Relaxed structures: NiAgAl3

Films of NiAgAl3 with (11-20) faces were cut to different thicknesses. Each has the bulk's composition, and bare surfaces. The in-plane lattice was held at the bulk's, and all atoms relaxed.

NiAgAl3 (R3m), relaxed in r2SCAN:
{"group": "R3m", "cell": {"a": 2.83, "c": 32.215}, "sites": [["Ag", "3a", 0, 0, 0.8042], ["Al", "3a", 0, 0, 0.401], ["Al", "3a", 0, 0, 0.5926], ["Al", "3a", 0, 0, 0.9973], ["Ni", "3a", 0, 0, 0.2049]]}

NiAgAl3 (R3m), relaxed in PBEsol:
{"group": "R3m", "cell": {"a": 2.832, "c": 32.078}, "sites": [["Ag", "3a", 0, 0, 0.8042], ["Al", "3a", 0, 0, 0.4019], ["Al", "3a", 0, 0, 0.5921], ["Al", "3a", 0, 0, 0.9975], ["Ni", "3a", 0, 0, 0.2043]]}

The (11-20) surface of NiAgAl3 (R3m), 4.2 Å film, relaxed in r2SCAN (doubtful: the cells may differ in a second way, such as a distortion that only some of them made, so their differences needn't come from the stated change):
15
Lattice="10.8612 0.0077 0 -0.741 4.8459 0 0 0 15.8317" pbc="T T F"
Al 8.176 1.019 6.439
Ag 4.439 0.749 6.461
Al 10.443 2.35 6.482
Al 1.63 3.973 6.471
Ni 6.014 4.067 6.779
Al 2.003 1.53 7.916
Ni 6.417 1.67 7.916
Ag 3.88 3.161 7.916
Al 7.983 3.379 7.916
Al -0.727 4.775 7.916
Ni 6.014 4.067 9.053
Al 10.443 2.35 9.35
Ag 4.439 0.749 9.371
Al 8.176 1.019 9.393
Al 1.63 3.973 9.361

The (11-20) surface of NiAgAl3 (R3m), 4.2 Å film, relaxed in PBEsol (doubtful: this method may have relaxed the cell to another structure than the given one):
15
Lattice="10.8168 0.0001 0 -0.7413 4.8481 0 0 0 15.8317" pbc="T T F"
Al 8.316 0.594 6.436
Ag 4.28 1.318 6.504
Al 10.39 2.386 6.461
Al 1.542 4.281 6.452
Ni 6.064 3.606 6.766
Ni 6.503 1.053 7.916
Al 1.954 1.845 7.916
Al 8.002 2.953 7.916
Ag 3.747 3.74 7.916
Al 10.029 4.825 7.916
Ni 6.064 3.606 9.066
Ag 4.28 1.318 9.328
Al 8.316 0.594 9.396
Al 10.39 2.386 9.371
Al 1.542 4.281 9.379

The (11-20) surface of NiAgAl3 (R3m), 5.7 Å film, relaxed in r2SCAN:
20
Lattice="10.8612 0.0077 0 -0.741 4.8459 0 0 0 17.2476" pbc="T T F"
Al 8.342 0.566 6.516
Ag 4.311 1.352 6.508
Al 10.413 2.411 6.534
Al 1.553 4.278 6.517
Ni 6.126 3.618 6.912
Al 1.913 1.856 7.843
Ni 6.508 1.11 7.937
Al 8.072 2.931 7.895
Ag 3.785 3.763 7.85
Al 10.068 4.814 7.873
Ni 6.138 3.533 9.311
Al 8.442 0.508 9.353
Ag 4.155 1.34 9.397
Al 10.438 2.391 9.374
Al 1.543 4.278 9.405
Ni 6.496 1.196 10.335
Al 1.923 1.855 10.73
Al 7.972 2.989 10.732
Ag 3.941 3.774 10.739
Al 10.043 4.834 10.714

The (11-20) surface of NiAgAl3 (R3m), 5.7 Å film, relaxed in PBEsol:
20
Lattice="10.8168 0.0001 0 -0.7413 4.8481 0 0 0 17.2476" pbc="T T F"
Al 8.28 0.511 6.483
Ag 4.282 1.407 6.536
Al 10.375 2.411 6.504
Al 1.569 4.328 6.489
Ni 6.089 3.542 6.921
Al 1.926 1.897 7.835
Ni 6.471 1.05 7.927
Al 8.038 2.878 7.903
Ag 3.766 3.822 7.855
Al 10.028 4.818 7.86
Al 8.408 0.454 9.345
Ni 6.1 3.474 9.321
Ag 4.137 1.398 9.393
Al 10.399 2.394 9.387
Al 1.556 4.321 9.413
Ni 6.46 1.118 10.327
Ag 3.911 3.831 10.712
Al 10.005 4.835 10.743
Al 1.939 1.904 10.759
Al 7.909 2.935 10.764

The (11-20) surface of NiAgAl3 (R3m), 7.1 Å film, relaxed in r2SCAN:
25
Lattice="10.8612 0.0077 0 -0.741 4.8459 0 0 0 18.6634" pbc="T T F"
Ag 4.339 1.399 6.496
Al 1.544 4.333 6.512
Al 8.348 0.543 6.552
Al 10.412 2.396 6.58
Ni 6.134 3.592 6.938
Al 1.935 1.883 7.859
Al 8.073 2.898 7.934
Ag 3.784 3.814 7.862
Al 10.046 4.832 7.895
Ni 6.517 1.08 8.019
Al 8.409 0.424 9.332
Ag 4.224 1.395 9.332
Al 10.432 2.372 9.332
Ni 6.088 3.464 9.332
Al 1.495 4.342 9.332
Ni 6.517 1.08 10.645
Al 8.073 2.898 10.729
Al 1.935 1.883 10.805
Ag 3.784 3.814 10.802
Al 10.046 4.832 10.768
Ni 6.134 3.592 11.725
Al 8.348 0.543 12.112
Al 10.412 2.396 12.084
Ag 4.339 1.399 12.167
Al 1.544 4.333 12.152

The (11-20) surface of NiAgAl3 (R3m), 7.1 Å film, relaxed in PBEsol:
25
Lattice="10.8168 0.0001 0 -0.7413 4.8481 0 0 0 18.6634" pbc="T T F"
Al 8.282 0.505 6.532
Ag 4.316 1.421 6.527
Al 1.562 4.368 6.486
Al 10.369 2.396 6.556
Ni 6.088 3.543 6.944
Al 1.948 1.909 7.832
Al 8.039 2.867 7.925
Ag 3.765 3.841 7.88
Al 10.009 4.837 7.876
Ni 6.476 1.048 8.032
Al 8.38 0.397 9.332
Ag 4.189 1.418 9.332
Al 10.405 2.37 9.332
Ni 6.064 3.432 9.332
Al 1.498 4.37 9.332
Ni 6.476 1.048 10.632
Al 8.039 2.867 10.738
Al 1.948 1.909 10.832
Ag 3.765 3.841 10.783
Al 10.009 4.837 10.787
Ni 6.088 3.543 11.719
Al 8.282 0.505 12.132
Ag 4.316 1.421 12.136
Al 10.369 2.396 12.108
Al 1.562 4.368 12.178

The (11-20) surface of NiAgAl3 (R3m), 8.5 Å film, relaxed in r2SCAN:
30
Lattice="10.8612 0.0077 0 -0.741 4.8459 0 0 0 20.0793" pbc="T T F"
Al 8.302 0.5 6.534
Ag 4.361 1.432 6.495
Al 1.562 4.386 6.497
Al 10.405 2.396 6.592
Ni 6.12 3.571 7.022
Al 1.944 1.926 7.791
Al 8.068 2.866 7.936
Ag 3.77 3.851 7.861
Al 10.054 4.827 7.854
Ni 6.52 1.054 8.048
Al 8.417 0.396 9.337
Ag 4.216 1.445 9.334
Al 1.517 4.372 9.345
Al 10.437 2.383 9.366
Ni 6.13 3.431 9.434
Ni 6.501 1.008 10.645
Al 1.887 1.949 10.734
Al 8.047 2.819 10.743
Ag 3.845 3.868 10.746
Al 10.067 4.806 10.713
Ni 6.15 3.477 12.032
Al 8.438 0.443 12.143
Ag 4.14 1.428 12.219
Al 10.425 2.404 12.225
Al 1.573 4.349 12.288
Ni 6.491 1.148 13.057
Al 7.932 2.923 13.546
Al 10.034 4.819 13.487
Al 1.933 1.963 13.582
Ag 3.99 3.855 13.585

The (11-20) surface of NiAgAl3 (R3m), 8.5 Å film, relaxed in PBEsol:
30
Lattice="10.8168 0.0001 0 -0.7413 4.8481 0 0 0 20.0793" pbc="T T F"
Al 8.231 0.466 6.511
Ag 4.335 1.452 6.528
Al 1.583 4.418 6.47
Al 10.366 2.39 6.56
Ni 6.076 3.524 7.041
Al 1.956 1.949 7.773
Al 10.014 4.826 7.827
Al 8.036 2.836 7.936
Ag 3.751 3.877 7.883
Ni 6.478 1.029 8.054
Al 8.385 0.37 9.329
Ag 4.188 1.463 9.341
Al 1.52 4.395 9.336
Al 10.405 2.38 9.358
Ni 6.096 3.41 9.445
Ni 6.467 0.986 10.634
Al 1.891 1.971 10.743
Ag 3.817 3.887 10.738
Al 10.034 4.804 10.722
Al 8.014 2.794 10.751
Ni 6.107 3.453 12.025
Al 8.407 0.412 12.143
Ag 4.121 1.453 12.196
Al 10.385 2.402 12.252
Al 1.586 4.374 12.306
Ni 6.447 1.1 13.038
Al 9.995 4.814 13.519
Al 1.954 1.993 13.609
Al 7.86 2.89 13.568
Ag 3.964 3.876 13.551
